Relaxed structures: YAl3N4

The amount of C in YAl3N4 was varied, by putting it in place of one N atom (site 3 of 8) in cells of 32 and 16 atoms. In each cell the atoms and the lattice relaxed.

YAl3N4 (Cm), relaxed in PBEsol (Quantum ESPRESSO):
{"group": "Cm", "cell": {"a": 21.472, "b": 3.252, "c": 5.735, "beta": 105.3}, "sites": [["Al", "2a", 0.0092, 0, 0.6753], ["Al", "2a", 0.1252, 0, 0.4583], ["Al", "2a", 0.1329, 0.5, 0.9439], ["Al", "2a", 0.2425, 0.5, 0.4046], ["Al", "2a", 0.2469, 0, 0.8999], ["Al", "2a", 0.3757, 0, 0.7306], ["N", "2a", 0.0347, 0, 0.3905], ["N", "2a", 0.042, 0.5, 0.8319], ["N", "2a", 0.1506, 0.5, 0.3113], ["N", "2a", 0.1565, 0, 0.802], ["N", "2a", 0.2621, 0.5, 0.0918], ["N", "2a", 0.2793, 0, 0.5943], ["N", "2a", 0.3954, 0, 0.0617], ["N", "2a", 0.4157, 0.5, 0.6488], ["Y", "2a", 0.0031, 0.5, 0.1469], ["Y", "2a", 0.3683, 0.5, 0.2482]]}

YAl3N4 (Cm), relaxed in MS2 (VASP):
{"group": "Cm", "cell": {"a": 21.466, "b": 3.245, "c": 5.725, "beta": 105.2}, "sites": [["Al", "2a", 0.0093, 0, 0.6755], ["Al", "2a", 0.1253, 0, 0.4593], ["Al", "2a", 0.1326, 0.5, 0.9437], ["Al", "2a", 0.2423, 0.5, 0.4041], ["Al", "2a", 0.2464, 0, 0.8996], ["Al", "2a", 0.3759, 0, 0.7303], ["N", "2a", 0.0353, 0, 0.3931], ["N", "2a", 0.042, 0.5, 0.832], ["N", "2a", 0.1508, 0.5, 0.3122], ["N", "2a", 0.1564, 0, 0.8025], ["N", "2a", 0.2617, 0.5, 0.091], ["N", "2a", 0.2793, 0, 0.5939], ["N", "2a", 0.3955, 0, 0.0597], ["N", "2a", 0.4158, 0.5, 0.6479], ["Y", "2a", 0.0033, 0.5, 0.1485], ["Y", "2a", 0.3681, 0.5, 0.2467]]}

C substituting for N (site 3 of 8) in YAl3N4 (Cm), 6.25% C, spin-polarized, relaxed in PBEsol (Quantum ESPRESSO):
32
Lattice="0.0006 -6.5527 -0.0001 1.5161 -3.2766 -5.5862 9.1572 -1.6389 5.4562" pbc="T T T"
N 3.316 -8.195 -4.146
N 3.325 -4.911 -4.143
Y 3.531 -6.554 -2.82
Y 3.586 -3.276 -2.808
C 5.799 -9.829 -2.464
N 5.727 -6.553 -2.475
N 2.117 -6.554 -1.069
N 2.127 -3.275 -1.086
Al 5.6 -6.554 -0.512
Al 5.587 -3.276 -0.463
Al 2.687 -4.916 -0.174
Al 2.692 -1.638 -0.174
N 7.458 -9.829 -0.002
N 7.446 -6.554 -0.019
N 4.664 -8.195 0.164
N 4.662 -4.911 0.164
Y 10.341 -9.833 0.668
Y 10.356 -6.549 0.662
Al 7.677 -8.183 1.082
Al 7.671 -4.924 1.08
N 9.451 -8.185 1.7
N 9.438 -4.921 1.698
Al 4.772 -4.87 2.169
Al 4.774 -1.683 2.17
N 6.598 -8.195 2.662
N 6.595 -4.913 2.662
Al 9.49 -8.191 3.556
Al 9.494 -4.916 3.552
Al 6.806 -6.553 3.702
Al 6.795 -3.278 3.71
N 8.657 -6.553 4.072
N 8.653 -3.278 4.066

C substituting for N (site 3 of 8) in YAl3N4 (Cm), 6.25% C, spin-polarized, relaxed in MS2 (VASP):
32
Lattice="0.0005 -6.5361 0 1.5181 -3.2682 -5.5687 9.1834 -1.6347 5.4428" pbc="T T T"
N 3.326 -8.173 -4.136
N 3.332 -4.899 -4.134
Y 3.552 -6.536 -2.806
Y 3.593 -3.267 -2.795
C 5.808 -9.805 -2.458
N 5.751 -6.537 -2.47
N 2.116 -6.537 -1.066
N 2.123 -3.267 -1.08
Al 5.622 -6.537 -0.511
Al 5.602 -3.268 -0.458
Al 2.69 -4.903 -0.17
Al 2.694 -1.633 -0.17
N 7.467 -9.804 -0.004
N 7.461 -6.537 -0.017
N 4.673 -8.175 0.162
N 4.671 -4.898 0.162
Y 10.372 -9.807 0.675
Y 10.382 -6.533 0.671
Al 7.696 -8.164 1.082
Al 7.692 -4.909 1.081
N 9.459 -8.166 1.701
N 9.45 -4.907 1.699
Al 4.8 -4.856 2.166
Al 4.801 -1.681 2.167
N 6.616 -8.173 2.655
N 6.613 -4.901 2.655
Al 9.516 -8.171 3.548
Al 9.518 -4.902 3.544
Al 6.84 -6.537 3.692
Al 6.827 -3.269 3.699
N 8.682 -6.536 4.061
N 8.677 -3.27 4.057

C substituting for N (site 3 of 8) in YAl3N4 (Cm), 12.5% C, spin-polarized, relaxed in PBEsol (Quantum ESPRESSO):
16
Lattice="0 3.2871 0 -1.5221 0 5.6892 8.9976 1.6436 5.5031" pbc="T T T"
N 1.759 1.644 1.397
Y 1.974 3.287 2.742
C 4.206 3.287 3.19
N 0.62 3.287 4.55
Al 3.978 3.287 5.201
Al 1.135 1.644 5.468
N 5.845 3.287 5.692
N 3.089 1.644 5.859
Y 8.619 3.287 6.296
Al 6.032 1.644 6.783
N 7.805 1.644 7.407
Al 3.156 1.644 7.818
N 4.972 1.644 8.38
Al 7.82 1.644 9.265
Al 5.121 3.287 9.434
N 6.984 3.287 9.788

C substituting for N (site 3 of 8) in YAl3N4 (Cm), 12.5% C, spin-polarized, relaxed in MS2 (VASP):
16
Lattice="0 3.2922 0 -1.5233 0 5.6224 9.0955 1.6461 5.4629" pbc="T T T"
N 1.777 1.646 1.399
Y 2.032 3.292 2.738
C 4.241 3.292 3.128
N 0.623 3.292 4.504
Al 4.023 3.292 5.144
Al 1.152 1.646 5.419
N 5.889 3.292 5.616
N 3.119 1.646 5.787
Y 8.729 3.292 6.274
Al 6.096 1.646 6.708
N 7.854 1.646 7.334
Al 3.216 1.646 7.754
N 5.033 1.646 8.305
Al 7.922 1.646 9.182
Al 5.243 3.292 9.342
N 7.09 3.292 9.701
